Crystal record: Ca2Pd3 (P4/mbm)

The starting structure is a calculated one from the Open Quantum Materials Database.

Structure relaxed by r2SCAN in our DFT code. Also run on that structure: the hybrid HISS (our DFT code). Relaxed separately: PBEsol (our DFT code) and the machine-learned potential MACE-MPA-0.

Computing times, on virtual CPUs of a shared AMD EPYC server
Method | k-points | One run
r2SCAN (our DFT code) | 5×5×8 | 54 s on 1 CPU
r2SCAN (VASP) | 5×5×8 | not given
PBEsol (our DFT code) | 5×5×8 | 38 s on 1 CPU
r2SCAN+SOC (our DFT code) | 5×5×8 | 66 s on 2 CPUs
MS-PBEl (VASP) | 5×5×8 | not given
HSE06 (our DFT code) | 5×5×8 | 49 s on 8 CPUs
HISS (our DFT code) | 5×5×8 | 52 s on 8 CPUs
MACE-MPA-0 | n/a | under 1 s on 1 CPU
One run is the wall time to compute the 10-atom cell from scratch, at fixed geometry with those k-points, plus any analysis of its bands, orbitals and charges, which differs between methods.

HISS tends to make a metal's bands too wide and its moments too large, so a GGA is often nearer to measurement. HISS is a doubly range-separated hybrid on PBE, with exact exchange only at middle range. The density of states is a broadened average over interpolated bands, and can be 20% or more from the value at the Fermi level itself.

Property | r2SCAN | PBEsol | MACE-MPA-0 | HISS
Formation energy (eV/atom) | −0.634 | −0.573 | −0.615 | n/a
Volume per atom (Å³) | 20.64 | 20.13 | 21.44 | n/a
Density of states at E_F (states/eV per atom) | 0.32 | 0.34 | n/a | 0.24
Highest phonon at Γ (cm⁻¹) | n/a | 261 | 232 | n/a

It has no band gap in r2SCAN. It has none in HSE06 or HISS either. With 6×6×10 k-points in place of 5×5×8, r2SCAN gives a density of states at E_F of 0.27 states/eV per atom.

At 0 K, PBEsol finds it unstable against strain.

data_Ca2Pd3
_symmetry_space_group_name_H-M 'P4/mbm'
_symmetry_Int_Tables_number 127
_cell_length_a 7.079
_cell_length_b 7.079
_cell_length_c 4.12
_cell_angle_alpha 90
_cell_angle_beta 90
_cell_angle_gamma 90
loop_
_atom_site_label
_atom_site_fract_x
_atom_site_fract_y
_atom_site_fract_z
Ca1 0.3233 0.1767 0
Pd1 0 0 0.5
Pd2 0.133 0.367 0.5